Crystal record: KSnBi (P63mc)

This crystal was derived from KSnAs (P63mc) by replacing As by Bi.

The geometry is from PBEsol (VASP, 450 eV cutoff) under symmetry constraints. Values from the machine-learned potential PET-OMAD-S and LDA (GPAW) follow a separate relaxation.

Computing times, on virtual CPUs of a shared Intel Xeon server
Method | k-points | One run
PBEsol (VASP) | 7×7×2 | not given
LDA (GPAW) | 7×7×2 | 91 s on 2 CPUs
PET-OMAD-S | n/a | under 1 s on 1 CPU
One run is the wall time to compute the 6-atom cell from scratch, at fixed geometry with those k-points, plus any analysis of its bands, orbitals and charges, which differs between methods.

The thermal expansion is from quasi-harmonic theory to first order, for the perfect crystal. Against 85 measured crystals, PBEsol's mean coefficient was typically 8% off in insulators and 12% in metals, mostly too low, and one time in ten a quarter off or more. The phonons were computed in supercells, with k-meshes of their own. The learned potential's expansion is only a rough guide: typically 10% off PBEsol's, and at times a third or more. Against 17 measured crystals, PBEsol was typically 15% off along one axis, and one time in ten a third off or more. The c axis is each cell's own axis of highest symmetry.

The crystal is hexagonal (P63mc). Its primitive cell in POSCAR format:
KSnBi
1.0
4.4839 0 0
-2.242 3.8832 0
0 0 13.0035
K Bi Sn
2 2 2
Direct
0.3333 0.6667 0.9824
0.6667 0.3333 0.4824
0.3333 0.6667 0.6747
0.6667 0.3333 0.1747
0 0 0.288
0 0 0.788

Property | PBEsol | PET-OMAD-S | LDA
Formation energy (eV/atom) | −0.266 | n/a | −0.295
Volume per atom (Å³) | 37.74 | 37.62 | 35.69
Mean linear thermal expansion coefficient at 300 K (10⁻⁶/K) | 20.1 | 20.9 | n/a
Thermal expansion coefficient across the c axis at 300 K (10⁻⁶/K) | 7.18 | 4.23 | n/a

At 0 K, PBEsol finds no imaginary vibration at the zone centre.